Relaxed structures: Ba2SH2

In Ba2SH2, a fraction x of the Ba atoms was replaced by Sr. Every composition used one cell of 10 atoms with 4 of these sites, and the atoms and the lattice relaxed.

Ba2SH2 (P-3m1), relaxed in r2SCAN (VASP):
{"group": "P-3m1", "cell": {"a": 4.511, "c": 7.343}, "sites": [["Ba", "2d", "1/3", "2/3", 0.7488], ["H", "2d", "1/3", "2/3", 0.3789], ["S", "1a", 0, 0, 0]]}

Ba2SH2 (P-3m1), relaxed in PBEsol (GPAW):
{"group": "P-3m1", "cell": {"a": 4.459, "c": 7.243}, "sites": [["Ba", "2d", "1/3", "2/3", 0.2516], ["H", "2d", "1/3", "2/3", 0.6218], ["S", "1a", 0, 0, 0]]}

Ba2SH2 (P-3m1), relaxed in r2SCAN-L (VASP):
{"group": "P-3m1", "cell": {"a": 4.485, "c": 7.306}, "sites": [["Ba", "2d", "1/3", "2/3", 0.2515], ["H", "2d", "1/3", "2/3", 0.621], ["S", "1a", 0, 0, 0]]}

Ba2SH2 (P-3m1), relaxed in WC (SIESTA):
{"group": "P-3m1", "cell": {"a": 4.456, "c": 7.2}, "sites": [["Ba", "2d", "1/3", "2/3", 0.2519], ["H", "2d", "1/3", "2/3", 0.6227], ["S", "1a", 0, 0, 0]]}

Ba3SrS2H4 (Cm), relaxed in PBEsol (GPAW):
{"group": "Cm", "cell": {"a": 16.159, "b": 4.385, "c": 7.597, "beta": 117.91}, "sites": [["Ba", "2a", 0.1281, 0.5, 0.2954], ["Ba", "2a", 0.374, 0.5, 0.2058], ["Ba", "2a", 0.3744, 0, 0.7093], ["H", "2a", 0.1862, 0.5, 0.0046], ["H", "2a", 0.1876, 0, 0.5364], ["H", "2a", 0.3046, 0, 0.9752], ["H", "2a", 0.3121, 0.5, 0.4762], ["S", "2a", 0.0038, 0, 0.9984], ["S", "2a", 0.0043, 0.5, 0.5089], ["Sr", "2a", 0.1249, 0, 0.79]]}

Ba3SrS2H4 (Cm), relaxed in r2SCAN-L (VASP):
{"group": "Cm", "cell": {"a": 16.292, "b": 4.412, "c": 7.645, "beta": 117.86}, "sites": [["Ba", "2a", 0.1276, 0.5, 0.295], ["Ba", "2a", 0.374, 0.5, 0.206], ["Ba", "2a", 0.3746, 0, 0.7092], ["H", "2a", 0.1866, 0.5, 0.0053], ["H", "2a", 0.1882, 0, 0.5368], ["H", "2a", 0.3048, 0, 0.9756], ["H", "2a", 0.311, 0.5, 0.4748], ["S", "2a", 0.0036, 0, 0.9982], ["S", "2a", 0.0041, 0.5, 0.5086], ["Sr", "2a", 0.1255, 0, 0.7905]]}

BaSrSH2 (C2/m), relaxed in PBEsol (GPAW):
{"group": "C2/m", "cell": {"a": 15.862, "b": 4.305, "c": 7.479, "beta": 117.63}, "sites": [["Ba", "4i", 0.1219, 0.5, 0.954], ["H", "4i", 0.0562, 0, 0.7126], ["H", "4i", 0.0651, 0.5, 0.2453], ["S", "4i", 0.2488, 0.5, 0.739], ["Sr", "4i", 0.1253, 0, 0.4619]]}

BaSrSH2 (C2/m), relaxed in r2SCAN-L (VASP):
{"group": "C2/m", "cell": {"a": 15.996, "b": 4.332, "c": 7.53, "beta": 117.64}, "sites": [["Ba", "4i", 0.1223, 0.5, 0.9546], ["H", "4i", 0.0563, 0, 0.7131], ["H", "4i", 0.0642, 0.5, 0.2433], ["S", "4i", 0.2487, 0.5, 0.7389], ["Sr", "4i", 0.1249, 0, 0.4612]]}

BaSrSH2 (C2/m), relaxed in WC (SIESTA):
{"group": "C2/m", "cell": {"a": 15.824, "b": 4.307, "c": 7.482, "beta": 117.77}, "sites": [["Ba", "4i", 0.1218, 0.5, 0.9539], ["H", "4i", 0.0566, 0, 0.7132], ["H", "4i", 0.0655, 0.5, 0.245], ["S", "4i", 0.2488, 0.5, 0.7392], ["Sr", "4i", 0.1251, 0, 0.4615]]}

BaSr3S2H4 (Cm), relaxed in PBEsol (GPAW):
{"group": "Cm", "cell": {"a": 15.656, "b": 4.234, "c": 7.344, "beta": 117.83}, "sites": [["Ba", "2a", 0.1276, 0.5, 0.2943], ["H", "2a", 0.1908, 0.5, 0.0086], ["H", "2a", 0.1938, 0, 0.5431], ["H", "2a", 0.3099, 0, 0.9818], ["H", "2a", 0.3157, 0.5, 0.4786], ["S", "2a", 0.4947, 0.5, 0.9893], ["S", "2a", 0.4967, 0, 0.5014], ["Sr", "2a", 0.125, 0, 0.7906], ["Sr", "2a", 0.3727, 0.5, 0.2047], ["Sr", "2a", 0.3731, 0, 0.7075]]}

BaSr3S2H4 (Cm), relaxed in r2SCAN-L (VASP):
{"group": "Cm", "cell": {"a": 15.783, "b": 4.263, "c": 7.397, "beta": 117.81}, "sites": [["Ba", "2a", 0.3729, 0, 0.706], ["H", "2a", 0.1852, 0, 0.5229], ["H", "2a", 0.1901, 0.5, 0.0178], ["H", "2a", 0.3058, 0.5, 0.4568], ["H", "2a", 0.309, 0, 0.9904], ["S", "2a", 0.003, 0.5, 0.4984], ["S", "2a", 0.0051, 0, 0.0106], ["Sr", "2a", 0.1269, 0.5, 0.2929], ["Sr", "2a", 0.1276, 0, 0.7953], ["Sr", "2a", 0.3745, 0.5, 0.2089]]}

Sr2SH2 (P-3m1), relaxed in r2SCAN (VASP):
{"group": "P-3m1", "cell": {"a": 4.216, "c": 6.888}, "sites": [["H", "2d", "1/3", "2/3", 0.3805], ["S", "1a", 0, 0, 0], ["Sr", "2d", "1/3", "2/3", 0.7462]]}

Sr2SH2 (P-3m1), relaxed in PBEsol (GPAW):
{"group": "P-3m1", "cell": {"a": 4.164, "c": 6.8}, "sites": [["H", "2d", "1/3", "2/3", 0.3799], ["S", "1a", 0, 0, 0], ["Sr", "2d", "1/3", "2/3", 0.746]]}

Sr2SH2 (P-3m1), relaxed in r2SCAN-L (VASP):
{"group": "P-3m1", "cell": {"a": 4.194, "c": 6.854}, "sites": [["H", "2d", "1/3", "2/3", 0.6193], ["S", "1a", 0, 0, 0], ["Sr", "2d", "1/3", "2/3", 0.2542]]}

Sr2SH2 (P-3m1), relaxed in WC (SIESTA):
{"group": "P-3m1", "cell": {"a": 4.169, "c": 6.782}, "sites": [["H", "2d", "1/3", "2/3", 0.379], ["S", "1a", 0, 0, 0], ["Sr", "2d", "1/3", "2/3", 0.7455]]}
